Relaxed structures: Ag3SbS3

Biaxial strain was applied to Ag3SbS3 in the (0001) plane. Positive strain is tensile. The atoms and the rest of the lattice relaxed, so that the only stress is the imposed one.

Ag3SbS3 (R3c), -2.4% biaxial strain in the (0001) plane, relaxed in LDA (VASP):
{"group": "R3c", "cell": {"a": 10.19, "c": 9.474}, "sites": [["Ag", "18b", 0.0291, 0.2683, 0.6938], ["S", "18b", 0.2019, 0.4322, 0.0406], ["Sb", "6a", 0, 0, 0.0228]]}

Ag3SbS3 (R3c), -1.2% biaxial strain in the (0001) plane, relaxed in LDA (VASP):
{"group": "R3c", "cell": {"a": 10.315, "c": 9.28}, "sites": [["Ag", "18b", 0.0296, 0.2717, 0.6939], ["S", "18b", 0.2026, 0.4337, 0.0402], ["Sb", "6a", 0, 0, 0.0237]]}

Ag3SbS3 (R3c), +1.2% biaxial strain in the (0001) plane, relaxed in LDA (VASP):
{"group": "R3c", "cell": {"a": 10.566, "c": 8.897}, "sites": [["Ag", "18b", 0.0282, 0.2794, 0.6937], ["S", "18b", 0.205, 0.4371, 0.0397], ["Sb", "6a", 0, 0, 0.0259]]}

Ag3SbS3 (R3c), +2.4% biaxial strain in the (0001) plane, relaxed in LDA (VASP):
{"group": "R3c", "cell": {"a": 10.691, "c": 8.697}, "sites": [["Ag", "18b", 0.0265, 0.2843, 0.6934], ["S", "18b", 0.2068, 0.4392, 0.0393], ["Sb", "6a", 0, 0, 0.0276]]}

Ag3SbS3 (R3c), +2.4% biaxial strain in the (0001) plane, other dimensions held, relaxed in LDA (VASP):
{"group": "R3c", "cell": {"a": 10.691, "c": 9.091}, "sites": [["Ag", "18b", 0.0263, 0.2854, 0.6961], ["S", "18b", 0.2101, 0.4366, 0.04], ["Sb", "6a", 0, 0, 0.0176]]}
